Relaxed structures: Ti5NbC2N4

One point defect at a time was put into Ti5NbC2N4: C vacancy (site 1 of 2); N vacancy (site 4 of 4); Ti vacancy (site 4 of 5). The perfect cell has 48 atoms. Its lattice was held, and the atoms relaxed.

A neutral C vacancy (site 1 of 2) in Ti5NbC2N4 (P3m1), 48-atom cell, relaxed in r2SCAN (doubtful: the cells may differ in a second way, such as a distortion that only some of them made, so their differences needn't come from the stated change):
{"group": "P3m1", "cell": {"a": 6.061, "c": 14.948}, "sites": [["C", "1b", "1/3", "2/3", 0.0857], ["C", "3d", 0.0001, 0.5001, 0.9174], ["C", "3d", 0.332, 0.166, 0.0864], ["N", "1a", 0, 0, 0.4143], ["N", "1b", "1/3", "2/3", 0.5706], ["N", "1c", "2/3", "1/3", 0.2527], ["N", "1c", "2/3", "1/3", 0.7521], ["N", "3d", 0.1635, 0.327, 0.7561], ["N", "3d", 0.1665, 0.3331, 0.2529], ["N", "3d", 0.3382, 0.1691, 0.5765], ["N", "3d", 0.5007, 0.0015, 0.414], ["Nb", "1a", 0, 0, 0.6615], ["Nb", "3d", 0.0198, 0.5099, 0.666], ["Ti", "1a", 0, 0, 0.1648], ["Ti", "1b", "1/3", "2/3", 0.3344], ["Ti", "1b", "1/3", "2/3", 0.8417], ["Ti", "1c", "2/3", "1/3", 0.0014], ["Ti", "1c", "2/3", "1/3", 0.4972], ["Ti", "3d", 0.1652, 0.3304, 0.4945], ["Ti", "3d", 0.1716, 0.3432, 0.0054], ["Ti", "3d", 0.3311, 0.1655, 0.3328], ["Ti", "3d", 0.3456, 0.1728, 0.8323], ["Ti", "3d", 0.5007, 0.0015, 0.1679]]}

A neutral C vacancy (site 1 of 2) in Ti5NbC2N4 (P3m1), 48-atom cell, relaxed in PBEsol:
{"group": "P3m1", "cell": {"a": 6.022, "c": 14.829}, "sites": [["C", "1b", "1/3", "2/3", 0.0855], ["C", "3d", 0.0006, 0.5003, 0.9176], ["C", "3d", 0.332, 0.166, 0.0861], ["N", "1a", 0, 0, 0.4142], ["N", "1b", "1/3", "2/3", 0.5756], ["N", "1c", "2/3", "1/3", 0.2524], ["N", "1c", "2/3", "1/3", 0.7543], ["N", "3d", 0.165, 0.33, 0.7549], ["N", "3d", 0.1664, 0.3328, 0.2526], ["N", "3d", 0.3355, 0.1677, 0.5756], ["N", "3d", 0.5003, 0.0007, 0.4143], ["Nb", "1a", 0, 0, 0.663], ["Nb", "3d", 0.0049, 0.5025, 0.666], ["Ti", "1a", 0, 0, 0.1656], ["Ti", "1b", "1/3", "2/3", 0.334], ["Ti", "1b", "1/3", "2/3", 0.8402], ["Ti", "1c", "2/3", "1/3", 0.0014], ["Ti", "1c", "2/3", "1/3", 0.4964], ["Ti", "3d", 0.1661, 0.3322, 0.4948], ["Ti", "3d", 0.1715, 0.343, 0.0052], ["Ti", "3d", 0.3324, 0.1662, 0.333], ["Ti", "3d", 0.3458, 0.1729, 0.8316], ["Ti", "3d", 0.5008, 0.0016, 0.1683]]}

A neutral N vacancy (site 4 of 4) in Ti5NbC2N4 (P3m1), 48-atom cell, relaxed in r2SCAN (doubtful: the cells may differ in a second way, such as a distortion that only some of them made, so their differences needn't come from the stated change):
{"group": "P3m1", "cell": {"a": 6.061, "c": 14.948}, "sites": [["C", "1b", "1/3", "2/3", 0.9179], ["C", "1c", "2/3", "1/3", 0.0885], ["C", "3d", 0.1662, 0.3325, 0.088], ["C", "3d", 0.3347, 0.1674, 0.9177], ["N", "1a", 0, 0, 0.7611], ["N", "1b", "1/3", "2/3", 0.413], ["N", "1c", "2/3", "1/3", 0.5777], ["N", "3d", 0.1683, 0.3365, 0.5722], ["N", "3d", 0.3324, 0.1662, 0.4135], ["N", "3d", 0.5005, 0.0009, 0.2522], ["N", "3d", 0.5008, 0.0016, 0.7509], ["Nb", "1b", "1/3", "2/3", 0.6631], ["Nb", "3d", 0.3088, 0.1544, 0.665], ["Ti", "1a", 0, 0, 0.0055], ["Ti", "1a", 0, 0, 0.497], ["Ti", "1b", "1/3", "2/3", 0.1667], ["Ti", "1c", "2/3", "1/3", 0.3318], ["Ti", "1c", "2/3", "1/3", 0.8369], ["Ti", "3d", 0.0013, 0.5007, 0.0023], ["Ti", "3d", 0.1655, 0.3311, 0.8387], ["Ti", "3d", 0.1717, 0.3435, 0.3349], ["Ti", "3d", 0.3439, 0.1719, 0.1665], ["Ti", "3d", 0.5011, 0.0021, 0.4942]]}

A neutral N vacancy (site 4 of 4) in Ti5NbC2N4 (P3m1), 48-atom cell, relaxed in PBEsol:
{"group": "P3m1", "cell": {"a": 6.022, "c": 14.829}, "sites": [["C", "1b", "1/3", "2/3", 0.9178], ["C", "1c", "2/3", "1/3", 0.088], ["C", "3d", 0.1662, 0.3324, 0.0877], ["C", "3d", 0.3342, 0.1671, 0.9178], ["N", "1a", 0, 0, 0.7586], ["N", "1b", "1/3", "2/3", 0.4133], ["N", "1c", "2/3", "1/3", 0.5778], ["N", "3d", 0.1679, 0.3358, 0.5732], ["N", "3d", 0.3319, 0.166, 0.4137], ["N", "3d", 0.5004, 0.0008, 0.252], ["N", "3d", 0.5008, 0.0015, 0.7515], ["Nb", "1b", "1/3", "2/3", 0.6631], ["Nb", "3d", 0.316, 0.158, 0.6647], ["Ti", "1a", 0, 0, 0.005], ["Ti", "1a", 0, 0, 0.4969], ["Ti", "1b", "1/3", "2/3", 0.1676], ["Ti", "1c", "2/3", "1/3", 0.3317], ["Ti", "1c", "2/3", "1/3", 0.8367], ["Ti", "3d", 0.0014, 0.5007, 0.0022], ["Ti", "3d", 0.1658, 0.3316, 0.8378], ["Ti", "3d", 0.172, 0.3441, 0.3352], ["Ti", "3d", 0.3439, 0.172, 0.1666], ["Ti", "3d", 0.5008, 0.0016, 0.4946]]}

A neutral Ti vacancy (site 4 of 5) in Ti5NbC2N4 (P3m1), 48-atom cell, relaxed in r2SCAN (doubtful: the cells may differ in a second way, such as a distortion that only some of them made, so their differences needn't come from the stated change):
{"group": "P3m1", "cell": {"a": 6.061, "c": 14.948}, "sites": [["C", "1a", 0, 0, 0.0891], ["C", "1c", "2/3", "1/3", 0.9181], ["C", "3d", 0.0023, 0.5012, 0.0878], ["C", "3d", 0.1668, 0.3337, 0.9179], ["N", "1a", 0, 0, 0.5671], ["N", "1b", "1/3", "2/3", 0.2536], ["N", "1b", "1/3", "2/3", 0.7482], ["N", "1c", "2/3", "1/3", 0.4132], ["N", "3d", 0.1742, 0.3483, 0.4174], ["N", "3d", 0.3369, 0.1684, 0.7548], ["N", "3d", 0.3478, 0.1739, 0.2512], ["N", "3d", 0.5004, 0.0008, 0.5759], ["Nb", "1c", "2/3", "1/3", 0.6615], ["Nb", "3d", 0.1556, 0.3113, 0.6637], ["Ti", "1a", 0, 0, 0.8391], ["Ti", "1b", "1/3", "2/3", 0.004], ["Ti", "1b", "1/3", "2/3", 0.5026], ["Ti", "1c", "2/3", "1/3", 0.1657], ["Ti", "3d", 0.1643, 0.3285, 0.1714], ["Ti", "3d", 0.3213, 0.1607, 0.4889], ["Ti", "3d", 0.3332, 0.1666, 0.0038], ["Ti", "3d", 0.5004, 0.0008, 0.8376], ["Ti", "3d", 0.5016, 0.0032, 0.3311]]}

A neutral Ti vacancy (site 4 of 5) in Ti5NbC2N4 (P3m1), 48-atom cell, relaxed in PBEsol:
{"group": "P3m1", "cell": {"a": 6.022, "c": 14.829}, "sites": [["C", "1a", 0, 0, 0.0886], ["C", "1c", "2/3", "1/3", 0.9176], ["C", "3d", 0.0021, 0.501, 0.0876], ["C", "3d", 0.1666, 0.3332, 0.9179], ["N", "1a", 0, 0, 0.5725], ["N", "1b", "1/3", "2/3", 0.2535], ["N", "1b", "1/3", "2/3", 0.7516], ["N", "1c", "2/3", "1/3", 0.4131], ["N", "3d", 0.1732, 0.3463, 0.4171], ["N", "3d", 0.3346, 0.1673, 0.7532], ["N", "3d", 0.3462, 0.1731, 0.2513], ["N", "3d", 0.5024, 0.0048, 0.5742], ["Nb", "1c", "2/3", "1/3", 0.6625], ["Nb", "3d", 0.1648, 0.3295, 0.663], ["Ti", "1a", 0, 0, 0.8371], ["Ti", "1b", "1/3", "2/3", 0.0039], ["Ti", "1b", "1/3", "2/3", 0.5023], ["Ti", "1c", "2/3", "1/3", 0.1659], ["Ti", "3d", 0.0002, 0.5001, 0.837], ["Ti", "3d", 0.1644, 0.3288, 0.1718], ["Ti", "3d", 0.3235, 0.1617, 0.4909], ["Ti", "3d", 0.3327, 0.1664, 0.0034], ["Ti", "3d", 0.5012, 0.0023, 0.332]]}
